Computed properties of Co2Cd2N (Cmmm)

This crystal was built from Mn2Cd2N (P4/mmm; itself made from Mn4N by substitution) by replacing Mn by Co.

Method
VASP relaxed the cell in PBE, with PBE PAW potentials (N, Co, Cd), a 520 eV cutoff, Gaussian smearing of 0.1 eV. A copy was also relaxed with the machine-learned potential PET-OMat-S.

Computing times, on virtual CPUs of a shared server
Method | k-points | One run
PBE (VASP) | 7×7×7 | 3.8 min on 4 CPUs
PET-OMat-S | n/a | under 1 s on 1 CPU
One run is the wall time to compute the 10-atom cell from scratch, at fixed geometry with those k-points, plus any analysis of its bands, orbitals and charges, which differs between methods.

A machine-learned potential finds that this structure, once disturbed, distorts and gains at least 221 meV per atom. The relaxed crystal lies within 0.1 Å of the higher symmetry P4/mmm. In a test of crystals so near a higher symmetry, about one in twenty had stopped over 1 meV per atom short of its minimum. The density of states is a broadened average over interpolated bands, and can be 20% or more from the value at the Fermi level itself. Bulk Co2Cd2N was computed with one antiparallel order, which can lower its symmetry. At its relaxed geometry under PBE, the parallel order ends about 35 meV per magnetic atom lower, so the moment, gap and stability given are not the ground state's.

Structure
data_Co2Cd2N
_symmetry_space_group_name_H-M 'Cmmm'
_symmetry_Int_Tables_number 65
_cell_length_a 5.391
_cell_length_b 5.422
_cell_length_c 4.785
_cell_angle_alpha 90
_cell_angle_beta 90
_cell_angle_gamma 90
loop_
_atom_site_label
_atom_site_fract_x
_atom_site_fract_y
_atom_site_fract_z
N1 0 0.5 0.5
Co1 0.25 0.25 0.5
Cd1 0 0 0
Cd2 0 0.5 0

Properties
Property | Method and value
Formation energy (eV/atom) | PBE gives 0.369, PET-OMat-S gives 0.336
Volume per atom (Å³) | PBE gives 13.99, PET-OMat-S gives 13.91
Bulk modulus (GPa) | PET-OMat-S gives 97
Density of states within 0.4 eV of E_F (states/eV per atom) | PBE gives 1.01

It has no band gap in PBE, and the states at the Fermi level are mainly Co d.

Stability
At 0 K, PET-OMat-S finds it unstable, with imaginary vibration at the zone centre (down to 74i cm⁻¹). In PBE it is unstable against its elements.